Relaxed structures: Fe4Al3

A uniaxial stress strained Fe4Al3 along [001]. Positive strain is tensile. The atoms and the rest of the lattice relaxed, so that the only stress is the imposed one.

Fe4Al3 (I4/mmm), spin-polarized, relaxed in HSE06:
{"group": "I4/mmm", "cell": {"a": 3.088, "c": 19.591}, "sites": [["Al", "2a", 0, 0, 0], ["Al", "4e", 0, 0, 0.2924], ["Fe", "4e", 0, 0, 0.1358], ["Fe", "4e", 0, 0, 0.4251]]}

Fe4Al3 (I4/mmm), +1.5% uniaxial strain along [001], spin-polarized, relaxed in r2SCAN:
{"group": "I4/mmm", "cell": {"a": 3.013, "c": 19.707}, "sites": [["Al", "2a", 0, 0, 0], ["Al", "4e", 0, 0, 0.2943], ["Fe", "4e", 0, 0, 0.1358], ["Fe", "4e", 0, 0, 0.4273]]}

Fe4Al3 (I4/mmm), +1.5% uniaxial strain along [001], spin-polarized, relaxed in PBEsol:
{"group": "I4/mmm", "cell": {"a": 2.92, "c": 19.958}, "sites": [["Al", "2a", 0, 0, 0], ["Al", "4e", 0, 0, 0.2963], ["Fe", "4e", 0, 0, 0.1364], ["Fe", "4e", 0, 0, 0.4277]]}

Fe4Al3 (I4/mmm), +1.5% uniaxial strain along [001], spin-polarized, relaxed in HSE06:
{"group": "I4/mmm", "cell": {"a": 3.075, "c": 19.887}, "sites": [["Al", "2a", 0, 0, 0], ["Al", "4e", 0, 0, 0.2927], ["Fe", "4e", 0, 0, 0.1352], ["Fe", "4e", 0, 0, 0.4248]]}

Fe4Al3 (I4/mmm), +3% uniaxial strain along [001], spin-polarized, relaxed in r2SCAN:
{"group": "I4/mmm", "cell": {"a": 2.998, "c": 19.998}, "sites": [["Al", "2a", 0, 0, 0], ["Al", "4e", 0, 0, 0.2948], ["Fe", "4e", 0, 0, 0.1352], ["Fe", "4e", 0, 0, 0.4272]]}

Fe4Al3 (I4/mmm), +3% uniaxial strain along [001], spin-polarized, relaxed in PBEsol:
{"group": "I4/mmm", "cell": {"a": 2.902, "c": 20.253}, "sites": [["Al", "2a", 0, 0, 0], ["Al", "4e", 0, 0, 0.2968], ["Fe", "4e", 0, 0, 0.1358], ["Fe", "4e", 0, 0, 0.4277]]}

Fe4Al3 (I4/mmm), +3% uniaxial strain along [001], spin-polarized, relaxed in HSE06:
{"group": "I4/mmm", "cell": {"a": 3.063, "c": 20.181}, "sites": [["Al", "2a", 0, 0, 0], ["Al", "4e", 0, 0, 0.2932], ["Fe", "4e", 0, 0, 0.1347], ["Fe", "4e", 0, 0, 0.4246]]}

Fe4Al3 (I4/mmm), +4.5% uniaxial strain along [001], spin-polarized, relaxed in r2SCAN:
{"group": "I4/mmm", "cell": {"a": 2.984, "c": 20.289}, "sites": [["Al", "2a", 0, 0, 0], ["Al", "4e", 0, 0, 0.2953], ["Fe", "4e", 0, 0, 0.1347], ["Fe", "4e", 0, 0, 0.4271]]}

Fe4Al3 (I4/mmm), +4.5% uniaxial strain along [001], spin-polarized, relaxed in PBEsol:
{"group": "I4/mmm", "cell": {"a": 2.883, "c": 20.548}, "sites": [["Al", "2a", 0, 0, 0], ["Al", "4e", 0, 0, 0.2974], ["Fe", "4e", 0, 0, 0.1353], ["Fe", "4e", 0, 0, 0.4277]]}

Fe4Al3 (I4/mmm), +4.5% uniaxial strain along [001], spin-polarized, relaxed in HSE06:
{"group": "I4/mmm", "cell": {"a": 3.049, "c": 20.475}, "sites": [["Al", "2a", 0, 0, 0], ["Al", "4e", 0, 0, 0.2935], ["Fe", "4e", 0, 0, 0.1344], ["Fe", "4e", 0, 0, 0.4243]]}

Fe4Al3 (I4/mmm), +4.5% uniaxial strain along [001], other dimensions held, spin-polarized, relaxed in r2SCAN:
{"group": "I4/mmm", "cell": {"a": 3.029, "c": 20.289}, "sites": [["Al", "2a", 0, 0, 0], ["Al", "4e", 0, 0, 0.2954], ["Fe", "4e", 0, 0, 0.1344], ["Fe", "4e", 0, 0, 0.4269]]}

Fe4Al3 (I4/mmm), +4.5% uniaxial strain along [001], other dimensions held, spin-polarized, relaxed in PBEsol:
{"group": "I4/mmm", "cell": {"a": 2.941, "c": 20.548}, "sites": [["Al", "2a", 0, 0, 0], ["Al", "4e", 0, 0, 0.2981], ["Fe", "4e", 0, 0, 0.1342], ["Fe", "4e", 0, 0, 0.4281]]}

Fe4Al3 (I4/mmm), +4.5% uniaxial strain along [001], other dimensions held, spin-polarized, relaxed in HSE06:
{"group": "I4/mmm", "cell": {"a": 3.088, "c": 20.475}, "sites": [["Al", "2a", 0, 0, 0], ["Al", "4e", 0, 0, 0.2934], ["Fe", "4e", 0, 0, 0.1343], ["Fe", "4e", 0, 0, 0.4242]]}
